Crystal record: Mo7CrN8 (Cm)

The starting structure is that of MoN (P6_3mc), with 1/8 of the Mo replaced by Cr in one ordered arrangement.

The geometry is from PBE (420 eV cutoff) under symmetry constraints. Values from the machine-learned potential PET-OMat-S follow a separate relaxation.

Computing times, on virtual CPUs of a shared Intel Xeon (Granite Rapids) server
Method | k-points | One run
PBE | 6×6×6 | 2.3 min on 2 CPUs
r2SCAN | 6×6×6 | 3 min on 1 CPU
PET-OMat-S | n/a | under 1 s on 1 CPU
One run is the wall time to compute the 16-atom cell from scratch, at fixed geometry with those k-points, plus any analysis of its bands, orbitals and charges, which differs between methods.

The density of states is a broadened average over interpolated bands, and can be 20% or more from the value at the Fermi level itself. The properties listed below are for a state with no moment on Cr. The k-mesh alone can make changes of about 3% in the density of states, so its trend here is hardly resolved.

The crystal is monoclinic (Cm). Its primitive cell in extended XYZ format, in Å:
16
Lattice="-2.8578 -4.9586 0.0003 2.8578 -4.9586 0.0003 0 -0.0067 5.5979" pbc="T T T"
N 0 -1.659 1.355
N 1.409 -5.776 4.227
N -1.409 -5.776 4.227
N 1.407 -4.14 1.489
N -1.407 -4.14 1.489
N 0 -8.275 4.155
N 0 -3.347 4.301
N 0 -6.587 1.572
Cr 0 -4.811 2.811
Mo -1.326 -7.451 0.058
Mo 1.326 -7.451 0.058
Mo -1.311 -2.482 2.853
Mo 1.311 -2.482 2.853
Mo 0 -5.06 0.032
Mo 0 -0.118 2.862
Mo 0 -9.825 0.067

At 0 K, PET-OMat-S finds it unstable, with imaginary vibration at the zone centre (down to 67i cm⁻¹).

Method | Formation energy (eV/atom) | Volume per atom (Å³) | Density of states within 0.4 eV of E_F (states/eV per atom)
PBE | −0.398 | 9.92 | 0.44
PET-OMat-S | −0.492 | 9.91 | n/a

It has no band gap in PBE, and the states at the Fermi level are mainly Mo d.